Relaxed structures: Ti5MnRh6

One point defect at a time was put into Ti5MnRh6: Ti vacancy (next to 8 Rh and 4 Ti); Rh vacancy (12-fold site). The perfect cell has 24 atoms. Its lattice was held, and the atoms relaxed.

Ti5MnRh6 (P2/m), spin-polarized, relaxed in r2SCAN:
{"group": "P2/m", "cell": {"a": 4.457, "b": 5.925, "c": 6.802, "beta": 102.4}, "sites": [["Mn", "1b", 0, 0.5, 0], ["Rh", "2j", 0.5, 0.2455, 0], ["Rh", "4o", 0.1895, 0.2505, 0.3462], ["Ti", "1a", 0, 0, 0], ["Ti", "2m", 0.3206, 0, 0.6709], ["Ti", "2n", 0.3205, 0.5, 0.6785]]}

Ti5MnRh6 (P2/m), spin-polarized, relaxed in PBEsol:
{"group": "P2/m", "cell": {"a": 4.448, "b": 5.837, "c": 6.715, "beta": 101.46}, "sites": [["Mn", "1b", 0, 0.5, 0], ["Rh", "2j", 0.5, 0.2481, 0], ["Rh", "4o", 0.1952, 0.2518, 0.3449], ["Ti", "1a", 0, 0, 0], ["Ti", "2m", 0.3161, 0, 0.6709], ["Ti", "2n", 0.31, 0.5, 0.6804]]}

A neutral Ti vacancy (next to 8 Rh and 4 Ti) in Ti5MnRh6 (P2/m), 24-atom cell, spin-polarized, relaxed in r2SCAN:
23
Lattice="3.0266 0 6.6296 -4.4571 5.925 0.0202 -4.4571 -5.925 0.0202" pbc="T T T"
Mn -4.39 -2.955 0.022
Ti -8.852 0 0.046
Mn -4.39 2.955 0.022
Rh -2.143 -1.455 0.071
Rh -6.607 -1.437 0.065
Rh -6.607 1.437 0.065
Rh -2.143 1.455 0.071
Ti -1.958 -2.971 2.153
Rh -4.189 -1.456 2.248
Ti -1.921 0 2.239
Rh -4.189 1.456 2.248
Ti -1.958 2.971 2.153
Rh -4.184 -4.439 2.279
Ti -6.469 0 2.331
Rh -4.184 4.439 2.279
Rh -1.886 -1.515 4.34
Rh -1.886 1.515 4.34
Rh -1.697 -4.44 4.416
Ti -3.993 0 4.432
Rh -1.697 4.44 4.416
Ti -4.01 -3.136 4.508
Ti -4.01 3.136 4.508
Ti -1.276 0 6.463

A neutral Ti vacancy (next to 8 Rh and 4 Ti) in Ti5MnRh6 (P2/m), 24-atom cell, spin-polarized, relaxed in PBEsol:
23
Lattice="3.0821 0 6.5957 -4.4475 5.8366 -0.0216 -4.4475 -5.8366 -0.0216" pbc="T T T"
Rh -6.55 -1.43 0.024
Ti -8.796 0 -0.036
Rh -6.55 1.43 0.024
Rh -2.12 -1.446 0.054
Rh -2.12 1.446 0.054
Ti -1.915 -2.926 2.126
Ti -1.915 2.926 2.126
Rh -4.141 -4.374 2.223
Rh -4.15 -1.445 2.175
Ti -6.411 0 2.217
Ti -1.889 0 2.197
Rh -4.15 1.445 2.175
Rh -4.141 4.374 2.223
Rh -1.728 -4.377 4.349
Rh -1.87 -1.495 4.293
Rh -1.87 1.495 4.293
Rh -1.728 4.377 4.349
Ti -4.023 -3.077 4.444
Ti -3.988 0 4.351
Ti -4.023 3.077 4.444
Ti -1.165 0 6.359
Mn -1.268 -2.932 6.566
Mn -1.268 2.932 6.566

A neutral Rh vacancy (12-fold site) in Ti5MnRh6 (P2/m), 24-atom cell, spin-polarized, relaxed in r2SCAN:
23
Lattice="3.0266 0 6.6296 -4.4571 5.925 0.0202 -4.4571 -5.925 0.0202" pbc="T T T"
Rh -6.686 -1.43 0.03
Rh -2.229 -1.392 0.01
Rh -2.229 1.498 0.01
Mn -4.394 -2.983 0.055
Ti -8.852 0.039 0.079
Ti -1.917 -2.987 2.079
Ti -1.893 2.95 2.143
Ti -6.378 0.007 2.184
Ti -1.902 -0.008 2.173
Rh -4.117 -1.489 2.316
Rh -4.167 1.475 2.264
Rh -4.107 4.415 2.338
Rh -4.055 -4.456 2.357
Rh -1.78 -1.51 4.332
Rh -1.832 1.469 4.313
Rh -1.72 -4.45 4.406
Rh -1.771 4.436 4.354
Ti -3.995 -2.975 4.527
Ti -3.967 0.007 4.506
Ti 0.471 -0.008 4.477
Ti -3.971 2.938 4.591
Ti -1.493 0.039 6.612
Mn -1.494 2.942 6.615

A neutral Rh vacancy (12-fold site) in Ti5MnRh6 (P2/m), 24-atom cell, spin-polarized, relaxed in PBEsol:
23
Lattice="3.0821 0 6.5957 -4.4475 5.8366 -0.0216 -4.4475 -5.8366 -0.0216" pbc="T T T"
Mn -4.394 -2.929 0.014
Rh -6.671 -1.433 -0.032
Rh -2.224 -1.371 -0.011
Ti -8.823 0.05 -0.003
Rh -2.224 1.484 -0.011
Ti -1.856 -2.95 2.003
Ti -6.335 0.002 2.11
Ti -1.864 -0.013 2.14
Ti -1.824 2.908 2.094
Rh -4.063 -1.468 2.247
Rh -4.113 1.458 2.203
Rh -4.011 -4.378 2.279
Rh -4.058 4.337 2.27
Rh -1.7 -4.378 4.349
Rh -1.755 -1.5 4.283
Rh -1.802 1.459 4.274
Rh -1.75 4.369 4.306
Ti -3.925 0.002 4.421
Ti 0.499 -0.013 4.434
Ti -3.989 -2.928 4.459
Ti -3.957 2.886 4.55
Ti -1.438 0.05 6.534
Mn -1.419 2.908 6.538
